Computed properties of Zn7GeO8 (Cm)

This crystal was modelled from Sn7GeO8 (Cm; itself made from SnO by substitution) by replacing Sn by Zn.

How was it computed?
The geometry is from rev-vdW-DF2 (VASP, 520 eV cutoff) under symmetry constraints. Single-point runs followed with the hybrid HSE06@PBE (GPAW) and r2SCAN (VASP).

Computing times, on virtual CPUs of a shared server
Method | k-points | One run
rev-vdW-DF2 (VASP) | 7×7×1 | not given
r2SCAN (VASP) | 7×7×1 | not given
HSE06@PBE (GPAW) | 4×4×1 | 4.5 min on 4 CPUs
One run is the wall time to compute the 16-atom cell from scratch, at fixed geometry with those k-points, plus any analysis of its bands, orbitals and charges, which differs between methods.

An atom moved by 1.1 Å as the cell relaxed, so its bonds may not be those that it was built with.

What does the calculation predict?
Property | Method and value
Band gap (eV) | rev-vdW-DF2 gives 0.10, HSE06@PBE gives 1.27, r2SCAN gives 0.59
Formation energy (eV/atom) | rev-vdW-DF2 gives −1.400
Volume per atom (Å³) | rev-vdW-DF2 gives 10.78
Harmonic-mean electron mass (m_e) | r2SCAN gives 0.183

Where are the atoms?
data_Zn7GeO8
_symmetry_space_group_name_H-M 'Cm'
_symmetry_Int_Tables_number 8
_cell_length_a 4.212
_cell_length_b 4.136
_cell_length_c 19.906
_cell_angle_alpha 90
_cell_angle_beta 95.88
_cell_angle_gamma 90
loop_
_atom_site_label
_atom_site_fract_x
_atom_site_fract_y
_atom_site_fract_z
O1 0.4608 0 0.9915
O2 0.3379 0 0.7414
O3 0.9003 0 0.8669
O4 0.7856 0 0.658
O5 0.7063 0 0.4889
O6 0.583 0 0.2403
O7 0.1445 0 0.3648
O8 0.0217 0 0.1159
Ge1 0.3262 0 0.6419
Zn1 0.9717 0 0.0143
Zn2 0.8559 0 0.7654
Zn3 0.4115 0 0.8898
Zn4 0.2129 0 0.5147
Zn5 0.094 0 0.2631
Zn6 0.6552 0 0.3875
Zn7 0.5327 0 0.1387